Computed properties of Mg2Cd2Zn3S7 (Cm)

The starting structure is that of ZnS (F-43m), with 2/7 of the Zn replaced by Mg and 2/7 of the Zn replaced by Cd in one ordered arrangement.

We optimised the atoms and lattice with plane-wave r2SCAN in VASP, keeping the symmetry. We then ran G0W0@r2SCAN (VASP) on the result.

Computing times, on virtual CPUs of a shared Intel Xeon server
Method | k-points | One run
r2SCAN (VASP) | 6×5×6 | not given
r2SCAN (GPAW) | 6×5×6 | 1.7 h on 8 CPUs
TPSS (VASP) | 6×5×6 | not given
MS1 (VASP) | 6×5×6 | not given
HSE06 (VASP) | 4×3×4 | not given
G0W0@r2SCAN (VASP) | 3×2×3 | not given
evGW@r2SCAN (VASP) | 3×2×3 | not given
One run is the wall time to compute the 14-atom cell from scratch, at fixed geometry with those k-points, plus any analysis of its bands, orbitals and charges, which differs between methods.

The G0W0@r2SCAN gap is rough, as its basis and k-mesh aren't fully converged. The formation energy's elemental references include the S8 molecule.

data_Mg2Cd2Zn3S7
_symmetry_space_group_name_H-M 'Cm'
_symmetry_Int_Tables_number 8
_cell_length_a 28.378
_cell_length_b 3.947
_cell_length_c 5.599
_cell_angle_alpha 90
_cell_angle_beta 101.32
_cell_angle_gamma 90
loop_
_atom_site_label
_atom_site_fract_x
_atom_site_fract_y
_atom_site_fract_z
Mg1 0.9995 0 0.9977
Mg2 0.282 0 0.2812
S1 0.4963 0 0.7433
S2 0.931 0 0.2009
S3 0.3576 0 0.5772
S4 0.7806 0 0.0265
S5 0.2119 0 0.4794
S6 0.6476 0 0.9174
S7 0.0747 0 0.2953
Zn1 0.4287 0 0.4284
Zn2 0.7125 0 0.715
Zn3 0.1462 0 0.1501
Cd1 0.8577 0 0.8601
Cd2 0.5736 0 0.5775

Property | r2SCAN | G0W0@r2SCAN
Band gap (eV) | 2.54 | 3.43
Formation energy (eV/atom) | −1.109 | n/a
Volume per atom (Å³) | 21.96 | n/a
Harmonic-mean electron mass (m_e) | 0.215 | n/a

In r2SCAN the gap is direct; the valence edge is mainly S p; the conduction edge is mainly S s and Zn s. evGW@r2SCAN tends to overestimate gaps. The self-consistent evGW@r2SCAN in the program VASP gives a band gap of 3.81 eV.

At 0 K, the machine-learned potential MACE-MPA-0 finds no imaginary vibration in a supercell of 56 atoms.